Relaxed structures: NaIn2

Films of NaIn2 with (10-11) faces were cut to different thicknesses. Each has the bulk's composition, and bare surfaces. The in-plane lattice was held at the bulk's, and all atoms relaxed.

The (10-11) surface of NaIn2 (P6/mmm), 5.5 Å film, relaxed in PBE (VASP):
6
Lattice="6.2585 -0.0003 0 -2.144 4.7161 0 0 0 16.6878" pbc="T T F"
Na 2.012 3.76 6.709
In 5.129 2.331 6.768
In 1.091 0.496 7.527
In 3.37 1.532 9.16
In 3.446 4.412 9.919
Na 0.305 2.984 9.978

The (10-11) surface of NaIn2 (P6/mmm), 8.3 Å film, relaxed in PBE (VASP):
9
Lattice="6.2585 -0.0003 0 -2.144 4.7161 0 0 0 19.4536" pbc="T T F"
In 4.876 2.217 6.791
Na 1.878 3.699 6.762
In 0.903 0.41 7.578
In 3.224 1.466 9.296
Na 0.173 2.924 9.727
In 3.379 4.382 10.158
In 1.586 0.721 11.875
Na 4.726 2.148 12.692
In 1.728 3.631 12.663

The (10-11) surface of NaIn2 (P6/mmm), 11.1 Å film, relaxed in PBE (VASP):
12
Lattice="6.2585 -0.0003 0 -2.144 4.7161 0 0 0 22.2194" pbc="T T F"
In -0.906 2.433 6.628
Na 2.241 3.864 6.617
In 1.239 0.563 7.412
In 3.552 1.615 8.962
Na 0.506 3.075 9.883
In 3.565 4.466 9.918
In 1.068 0.485 12.302
Na 4.127 1.876 12.336
In 1.081 3.337 13.258
In 3.394 4.388 14.808
Na 2.392 1.087 15.602
In -0.719 2.518 15.592

The (10-11) surface of NaIn2 (P6/mmm), 13.8 Å film, relaxed in PBE (VASP):
15
Lattice="6.2585 -0.0003 0 -2.144 4.7161 0 0 0 24.9852" pbc="T T F"
In 4.929 2.241 6.786
Na 1.907 3.712 6.762
In 0.924 0.42 7.538
In 3.207 1.458 9.276
Na 0.202 2.937 9.78
In 3.304 4.347 10.115
In 1.428 0.649 11.892
Na 4.46 2.028 12.493
In 1.234 3.406 13.094
In 3.473 4.424 14.87
Na 2.46 1.118 15.206
In -0.545 2.598 15.709
In 1.738 3.635 17.447
Na 0.755 0.343 18.224
In 3.991 1.814 18.199
